Cubic WRh7 from first principles

The starting structure is a calculated one from the Alexandria database (agm003262027).

Method
r2SCAN: meta-GGA DFT (VASP), gave the structure
HSE06: hybrid DFT (VASP), at the r2SCAN geometry
PET-OMat-S: machine-learned potential, relaxed for itself
mBEEF: meta-GGA DFT (VASP), relaxed for itself

Computing times, on virtual CPUs of a shared Intel Xeon server
Method | k-points | One run
r2SCAN (VASP) | 9×9×9 | not given
r2SCAN (GPAW) | 9×9×9 | 13 min on 8 CPUs
r2SCAN+rVV10 (VASP) | 9×9×9 | not given
mBEEF (VASP) | 9×9×9 | not given
HSE06 (VASP) | 8×8×8 | not given
PET-OMat-S | n/a | under 1 s on 1 CPU
One run is the wall time to compute the 8-atom cell from scratch, at fixed geometry with those k-points, plus any analysis of its bands, orbitals and charges, which differs between methods. HSE06 (VASP) takes its exact exchange from every second k-point along each axis.

HSE06 tends to make a metal's bands too wide and its moments too large, so a GGA is often nearer to measurement. mBEEF is a meta-GGA that was fitted to molecules, solids and adsorption together. The density of states is a broadened average over interpolated bands, and can be 20% or more from the value at the Fermi level itself.

Structure
The crystal is cubic (Fm-3m). Its primitive cell in fractional coordinates:
a, b, c = 5.406, 5.406, 5.406 Å; α, β, γ = 60°, 60°, 60°
Rh 0.5 0.5 0.5
Rh 0.5 0 0
Rh 0.5 0 0.5
Rh 0 0.5 0.5
Rh 0 0.5 0
Rh 0.5 0.5 0
Rh 0 0 0.5
W 0 0 0

Properties
Property | r2SCAN | HSE06 | PET-OMat-S | mBEEF
Formation energy (eV/atom) | −0.106 | n/a | −0.104 | −0.130
Volume per atom (Å³) | 13.96 | n/a | 14.23 | 13.65
Bulk modulus (GPa) | 296 | n/a | 258 | n/a
Density of states at E_F (states/eV per atom) | 0.89 | 0.60 | n/a | 0.77
Shear modulus (GPa) | 168 | n/a | 140 | n/a
Debye temperature from elasticity (K) | 485 | n/a | 445 | n/a

It has no band gap in r2SCAN, and the states at the Fermi level are mainly Rh d. It has none in HSE06 either.

Stability
At 0 K, PET-OMat-S finds no imaginary vibration in a supercell of 64 atoms.